Relaxed structures: MgTi2O5

In MgTi2O5, one Ti atom in 12 was replaced by In, Sb or Ta. All runs used one cell of 48 atoms, in which the atoms and the lattice relaxed.

MgTi2O5 (Cmcm), relaxed in HSE12:
{"group": "Cmcm", "cell": {"a": 3.709, "b": 9.679, "c": 9.978}, "sites": [["Mg", "4c", 0, 0.195, 0.25], ["O", "4c", 0, 0.2156, 0.75], ["O", "8f", 0, 0.046, 0.1121], ["O", "8f", 0, 0.3133, 0.0618], ["Ti", "8f", 0, 0.1328, 0.567]]}

In substituting for Ti in MgTi2O5 (Cmcm), 1 in 12, spin-polarized, relaxed in r2SCAN:
48
Lattice="5.6502 4.9051 0.0196 -5.6502 4.9051 0.0196 0 0.0406 10.0047" pbc="T T T"
O 0 3.097 0.641
Ti -1.873 3.613 0.683
Ti 1.883 3.605 0.695
O -1.884 8.003 0.66
O 1.883 7.983 0.651
Ti -0.01 8.519 0.703
O 0.013 0.45 1.138
O -1.896 5.356 1.158
O 1.883 5.35 1.216
Mg -0.024 1.916 2.487
O 1.883 2.716 2.472
O -1.889 2.788 2.503
Mg -1.859 6.821 2.507
Mg 1.883 6.894 2.523
O 0.005 7.693 2.522
O 1.883 5.241 3.757
O -0.039 0.456 3.87
O -1.844 5.361 3.889
O -0.003 3.047 4.313
Ti 1.883 3.422 4.336
Ti -1.848 3.616 4.331
O -1.881 7.952 4.333
O 1.883 8.03 4.37
Ti -0.036 8.521 4.35
O 1.883 1.793 5.575
Ti -0.009 1.308 5.676
O -1.774 1.939 5.67
Ti -1.875 6.213 5.696
O -0.109 6.844 5.69
In 1.883 6.304 5.758
O 1.883 4.3 6.007
O -1.838 4.477 6.15
O -0.045 9.382 6.17
O 0.048 2.157 7.536
Mg -1.828 3.045 7.542
Mg 1.883 3.028 7.562
O -1.932 7.062 7.555
Mg -0.055 7.95 7.562
O 1.883 7.213 7.679
O -1.862 4.51 8.901
O 1.883 4.549 8.899
O -0.021 9.415 8.92
Ti 0.005 1.354 9.351
O -1.863 1.878 9.419
O 1.883 1.897 9.435
Ti -1.889 6.259 9.37
Ti 1.883 6.309 9.383
O -0.021 6.783 9.439

In substituting for Ti in MgTi2O5 (Cmcm), 1 in 12, spin-polarized, relaxed in PBEsol:
48
Lattice="5.6364 4.8988 0.0158 -5.6364 4.8988 0.0158 0 0.0327 9.9982" pbc="T T T"
O -0.004 3.082 0.626
O -1.874 7.981 0.642
O 1.879 7.966 0.639
Ti -1.874 3.604 0.677
Ti 1.879 3.574 0.687
Ti -0.005 8.502 0.693
O 0.011 0.444 1.14
O -1.89 5.343 1.155
O 1.879 5.333 1.188
Mg -0.02 1.923 2.486
O 1.879 2.734 2.457
O -1.886 2.798 2.499
Mg -1.859 6.822 2.501
Mg 1.879 6.861 2.522
O 0.007 7.696 2.515
O 1.879 5.262 3.775
O -0.026 0.462 3.867
O -1.852 5.361 3.883
O 0.001 3.056 4.306
Ti 1.879 3.491 4.323
Ti -1.844 3.613 4.332
O -1.88 7.955 4.322
Ti -0.035 8.512 4.348
O 1.879 8.034 4.367
O 1.879 1.799 5.582
Ti 0.003 1.312 5.656
O -1.766 1.95 5.655
Ti -1.881 6.211 5.672
In 1.879 6.264 5.726
O -0.113 6.849 5.671
O 1.879 4.262 6.047
O -1.831 4.478 6.14
O -0.048 9.377 6.156
O 0.041 2.124 7.539
Mg -1.825 3.027 7.526
Mg -0.053 7.926 7.542
Mg 1.879 2.985 7.569
O -1.92 7.023 7.555
O 1.879 7.174 7.657
O -1.86 4.489 8.893
O 1.879 4.526 8.888
O -0.019 9.388 8.908
Ti -0.004 1.339 9.348
O -1.865 1.859 9.418
O 1.879 1.88 9.438
Ti -1.875 6.237 9.364
Ti 1.879 6.279 9.38
O -0.014 6.758 9.434

In substituting for Ti in MgTi2O5 (Cmcm), 1 in 12, spin-polarized, relaxed in HSE06:
48
Lattice="5.6314 4.8945 0.0235 -5.6314 4.8945 0.0235 0 0.0484 10.0023" pbc="T T T"
O 0.002 3.095 0.638
Ti -1.864 3.612 0.682
Ti 1.877 3.614 0.692
O -1.879 7.99 0.662
O 1.877 7.969 0.658
Ti -0.013 8.506 0.706
O 0.014 0.451 1.129
O -1.891 5.345 1.153
O 1.877 5.343 1.208
Mg -0.023 1.905 2.488
O 1.877 2.725 2.476
O -1.879 2.798 2.504
Mg -1.854 6.8 2.511
Mg 1.877 6.89 2.521
O 0.002 7.693 2.527
O 1.877 5.203 3.73
O -0.044 0.446 3.876
O -1.833 5.34 3.9
O -0.004 3.025 4.322
Ti 1.877 3.384 4.347
Ti -1.843 3.605 4.333
O -1.873 7.919 4.346
O 1.877 7.998 4.376
Ti -0.034 8.499 4.356
O 1.877 1.778 5.564
Ti -0.013 1.302 5.677
O -1.769 1.937 5.67
Ti -1.864 6.196 5.7
O -0.108 6.831 5.693
In 1.877 6.303 5.801
O 1.877 4.303 5.973
O -1.83 4.469 6.144
O -0.047 9.363 6.168
O 0.051 2.149 7.532
Mg 1.877 3.048 7.551
Mg -1.819 3.057 7.551
O -1.928 7.043 7.555
Mg -0.058 7.951 7.575
O 1.877 7.21 7.702
O -1.853 4.519 8.911
O 1.877 4.556 8.902
O -0.024 9.413 8.935
Ti 0.009 1.365 9.352
O -1.853 1.892 9.426
O 1.877 1.909 9.435
Ti -1.886 6.259 9.376
Ti 1.877 6.306 9.397
O -0.024 6.787 9.449

In substituting for Ti in MgTi2O5 (Cmcm), 1 in 12, spin-polarized, relaxed in HSE12:
48
Lattice="5.619 4.8829 0.0236 -5.619 4.8829 0.0236 0 0.0486 9.9814" pbc="T T T"
O 0.003 3.088 0.635
Ti -1.859 3.604 0.68
Ti 1.873 3.605 0.691
O -1.876 7.971 0.658
O 1.873 7.952 0.658
Ti -0.014 8.487 0.703
O 0.014 0.452 1.125
O -1.887 5.335 1.149
O 1.873 5.332 1.201
Mg -0.021 1.898 2.484
O 1.873 2.723 2.47
O -1.873 2.794 2.499
Mg -1.852 6.781 2.508
Mg 1.873 6.879 2.512
O 0 7.677 2.522
O 1.873 5.19 3.702
O -0.044 0.442 3.87
O -1.829 5.325 3.893
O -0.003 3.014 4.317
Ti 1.873 3.373 4.347
Ti -1.84 3.593 4.325
O -1.87 7.897 4.341
Ti -0.033 8.476 4.348
O 1.873 7.973 4.367
O 1.873 1.768 5.55
Ti -0.014 1.297 5.665
O -1.767 1.928 5.655
Ti -1.859 6.18 5.689
O -0.106 6.811 5.679
In 1.873 6.288 5.801
O 1.873 4.294 5.958
O -1.826 4.455 6.13
O -0.047 9.338 6.154
O 0.05 2.142 7.514
Mg 1.873 3.046 7.532
Mg -1.816 3.053 7.537
O -1.923 7.025 7.538
Mg -0.057 7.936 7.561
O 1.873 7.196 7.69
O -1.849 4.51 8.895
O 1.873 4.547 8.883
O -0.024 9.393 8.918
Ti 0.009 1.365 9.334
O -1.849 1.891 9.408
O 1.873 1.907 9.415
Ti -1.882 6.247 9.358
Ti 1.873 6.292 9.381
O -0.024 6.774 9.432

Sb substituting for Ti in MgTi2O5 (Cmcm), 1 in 12, spin-polarized, relaxed in r2SCAN:
48
Lattice="5.6327 4.8753 0.007 -5.6327 4.8753 0.007 0 0.0144 10.0444" pbc="T T T"
O -0.013 3.05 0.648
O 1.878 7.931 0.644
Ti -1.878 3.582 0.659
Ti 1.878 3.551 0.658
O -1.865 7.925 0.655
Ti 0 8.457 0.666
O -0.016 0.456 1.133
O -1.862 5.331 1.14
O 1.878 5.327 1.143
Mg -0.02 1.914 2.501
O 1.878 2.747 2.527
O -1.9 2.771 2.535
Mg -1.858 6.79 2.508
Mg 1.878 6.785 2.501
O 0.023 7.646 2.542
O -0.001 0.466 3.885
O -1.876 5.341 3.892
O 1.878 5.328 3.896
Ti 1.878 3.494 4.324
Ti -1.83 3.6 4.313
Ti -0.048 8.475 4.32
O -0.009 3.064 4.396
O -1.869 7.94 4.403
O 1.878 7.906 4.499
O -1.846 1.812 5.646
O 1.878 1.83 5.604
Ti 0.025 1.285 5.728
Ti -1.903 6.16 5.735
Sb 1.878 6.22 5.687
O -0.031 6.687 5.653
O -1.877 4.432 6.167
O 1.878 4.371 6.168
O 0 9.307 6.174
O 0.02 2.126 7.52
O -1.898 7.002 7.527
O 1.878 7.069 7.482
Mg -1.842 2.998 7.56
Mg 1.878 2.991 7.566
Mg -0.036 7.873 7.567
O -1.875 4.453 8.919
O 1.878 4.452 8.923
O -0.002 9.328 8.926
Ti -0.005 1.318 9.398
O -1.885 1.841 9.384
O 1.878 1.844 9.426
Ti -1.872 6.193 9.405
O 0.008 6.716 9.391
Ti 1.878 6.173 9.455

Sb substituting for Ti in MgTi2O5 (Cmcm), 1 in 12, spin-polarized, relaxed in PBEsol:
48
Lattice="5.6291 4.8698 0.0083 -5.6291 4.8698 0.0083 0 0.0172 10.0285" pbc="T T T"
O -0.01 3.05 0.639
O -1.866 7.92 0.647
O 1.876 7.925 0.641
Ti 1.876 3.547 0.653
Ti -1.877 3.578 0.655
Ti 0.001 8.448 0.663
O -0.015 0.453 1.133
O -1.862 5.323 1.141
O 1.876 5.317 1.148
Mg -0.02 1.922 2.496
O -1.897 2.783 2.526
O 1.876 2.757 2.512
Mg -1.856 6.792 2.504
Mg 1.876 6.789 2.503
O 0.021 7.653 2.534
O -0.003 0.467 3.879
O -1.873 5.337 3.887
O 1.876 5.313 3.884
Ti 1.876 3.485 4.321
Ti -1.828 3.597 4.314
Ti -0.049 8.467 4.323
O -0.007 3.058 4.387
O -1.869 7.928 4.395
O 1.876 7.904 4.484
O -1.838 1.826 5.636
O 1.876 1.828 5.593
O -0.038 6.696 5.645
Ti 0.028 1.286 5.71
Ti -1.904 6.156 5.718
Sb 1.876 6.209 5.682
O 1.876 4.349 6.157
O -1.873 4.43 6.158
O -0.004 9.3 6.166
O 0.021 2.11 7.514
Mg -1.837 2.99 7.549
O -1.897 6.979 7.522
O 1.876 7.057 7.489
Mg 1.876 2.974 7.563
Mg -0.04 7.86 7.558
O -1.872 4.452 8.906
O 1.876 4.452 8.912
O -0.004 9.321 8.914
Ti -0.006 1.32 9.387
O -1.885 1.84 9.381
O 1.876 1.843 9.42
Ti -1.871 6.19 9.395
O 0.008 6.71 9.389
Ti 1.876 6.172 9.45

Ta substituting for Ti in MgTi2O5 (Cmcm), 1 in 12, spin-polarized, relaxed in r2SCAN:
48
Lattice="5.6256 4.8714 0.0073 -5.6256 4.8714 0.0073 0 0.015 10.0511" pbc="T T T"
O -0.003 3.052 0.645
Ti 1.875 3.559 0.648
Ti -1.873 3.578 0.668
O -1.872 7.923 0.652
O 1.875 7.926 0.651
Ti -0.002 8.45 0.675
O -0.009 0.455 1.134
O -1.867 5.326 1.141
O 1.875 5.321 1.146
Mg -0.016 1.912 2.501
O 1.875 2.737 2.527
O -1.883 2.763 2.527
Mg -1.859 6.783 2.509
Mg 1.875 6.789 2.509
O 0.007 7.635 2.534
O -0.02 0.467 3.885
O -1.855 5.339 3.892
O 1.875 5.309 3.89
Ti 1.875 3.514 4.302
Ti -1.847 3.602 4.322
Ti -0.028 8.473 4.329
O -0.003 3.068 4.408
O -1.872 7.939 4.415
O 1.875 7.903 4.429
O 1.875 1.815 5.619
Ti 0.029 1.295 5.724
O -1.861 1.81 5.662
Ti -1.904 6.166 5.731
Ta 1.875 6.194 5.717
O -0.014 6.681 5.67
O -1.897 4.424 6.164
O 1.875 4.396 6.189
O 0.022 9.295 6.172
O 0.01 2.129 7.525
O -1.885 7 7.532
O 1.875 7.031 7.525
Mg -1.845 2.999 7.57
Mg 1.875 2.964 7.571
Mg -0.03 7.871 7.577
O -1.868 4.447 8.927
O 1.875 4.447 8.927
O -0.007 9.319 8.934
Ti -0.005 1.317 9.4
O -1.88 1.842 9.404
O 1.875 1.84 9.422
Ti -1.87 6.188 9.407
O 0.005 6.713 9.411
Ti 1.875 6.182 9.456

Ta substituting for Ti in MgTi2O5 (Cmcm), 1 in 12, spin-polarized, relaxed in PBEsol:
48
Lattice="5.6183 4.8633 0.0073 -5.6183 4.8633 0.0073 0 0.0151 10.0324" pbc="T T T"
O -0.001 3.049 0.639
Ti 1.873 3.554 0.64
O -1.872 7.913 0.646
O 1.873 7.916 0.646
Ti -1.871 3.573 0.661
Ti -0.001 8.436 0.668
O -0.007 0.452 1.134
O -1.865 5.316 1.142
O 1.873 5.309 1.146
Mg -0.016 1.919 2.497
O 1.873 2.748 2.521
O -1.879 2.773 2.521
Mg -1.857 6.783 2.504
Mg 1.873 6.789 2.504
O 0.006 7.637 2.528
O -0.021 0.466 3.876
O -1.852 5.329 3.883
O 1.873 5.297 3.878
Ti 1.873 3.507 4.301
Ti -1.845 3.596 4.321
Ti -0.028 8.459 4.329
O -0.002 3.063 4.403
O -1.871 7.927 4.411
O 1.873 7.893 4.422
O -1.856 1.808 5.646
O 1.873 1.812 5.605
Ti 0.03 1.293 5.706
Ti -1.902 6.156 5.713
Ta 1.873 6.185 5.7
O -0.016 6.671 5.653
O -1.897 4.415 6.152
O 1.873 4.385 6.176
O 0.024 9.279 6.16
O 0.009 2.108 7.514
O -1.882 6.972 7.521
O 1.873 7.004 7.517
Mg 1.873 2.947 7.556
Mg -1.842 2.984 7.556
Mg -0.031 7.848 7.563
O -1.865 4.44 8.91
O 1.873 4.44 8.91
O -0.007 9.304 8.917
Ti -0.005 1.316 9.388
O -1.878 1.838 9.395
O 1.873 1.836 9.41
Ti -1.868 6.179 9.395
Ti 1.873 6.174 9.443
O 0.006 6.701 9.402
